Tetragonal GdCu2Sn2 from first principles

The starting structure is Materials Project mp-1095106.

Method
VASP relaxed the atoms and the lattice in PBE+U, with PBE PAW potentials (Cu, Sn_d, Gd), a 520 eV cutoff, Gaussian smearing of 0.1 eV, U = 6 eV on Gd f and 6×6×1 k-points along the computed cell's own vectors. The spins are collinear and spin–orbit coupling is left out, so no moment has an orbital part. An atom's moment is the part within a sphere round it, so the atoms' moments needn't add up to the cell's. In a test, a search of spin orders like the one below ended with antiparallel spins for three in four known antiferromagnets, and with parallel ones for seven in eight ferromagnets.

Computing times, on virtual CPUs of a shared Intel Xeon server
Method | k-points | Work | Runs | Total CPU time
PBE+U (VASP) | 6×6×1 | 1 cell of 20 atoms, relaxed | 12 | 45 h
A total includes any relaxation, mostly from another method's geometry, and further runs for band edges, spin states, other properties or references, whose cells and meshes can differ.

The PBE+U formation energy is against the pure elements, each relaxed by the same method, and has no fitted corrections. In a test on known compounds, such values lay typically 0.05 eV per atom from measured enthalpies, and over 0.18 in one case of ten. It doesn't show whether the crystal is stable against other compounds.

Results
Net spin moment of the 20-atom cell: PBE+U gives 0.00 μB
Formation energy: PBE+U gives −0.352 eV/atom
Volume: PBE+U gives 21.00 Å³ per atom

In PBE+U the state given has antiparallel spins that cancel, and no gap or one of under 0.1 eV. Its spins started with sizes of 7 μB on Gd. The cell was doubled to hold this order. The crystal was first relaxed from a start with parallel spins, and two other patterns of signs were then tried at that geometry. The lower lay 9 meV per atom of Gd below the first state, so it was relaxed in its turn and is the one given. The first had parallel spins, with a net moment of 28.43 μB for this cell. So small a difference leaves the true order open. The relaxation kept the symmetry of the atoms and their starting spins. Any distortions of under 0.02 Å were then averaged out.

Structure
The crystal is tetragonal (P4/nmm). Its 20-atom cell in POSCAR format:
GdCu2Sn2
1.0
4.423 0 0
0 4.423 0
0 0 21.4721
Cu Sn Gd
8 8 4
Direct
0 0 0
0.5 0.5 0
0 0.5 0.3192
0.5 0 0.1808
0 0 0.5
0.5 0.5 0.5
0 0.5 0.8192
0.5 0 0.6808
0 0 0.25
0.5 0.5 0.25
0 0.5 0.4359
0.5 0 0.0641
0 0 0.75
0.5 0.5 0.75
0 0.5 0.9359
0.5 0 0.5641
0 0.5 0.1182
0.5 0 0.3818
0 0.5 0.6182
0.5 0 0.8818

Spin moments in μB, in the same order of atoms:
PBE+U: −0.01 −0.01 0.01 −0.01 0.01 0.01 −0.01 0.01 0.00 0.00 0.02 −0.02 0.00 0.00 −0.02 0.02 6.94 −6.94 −6.94 6.94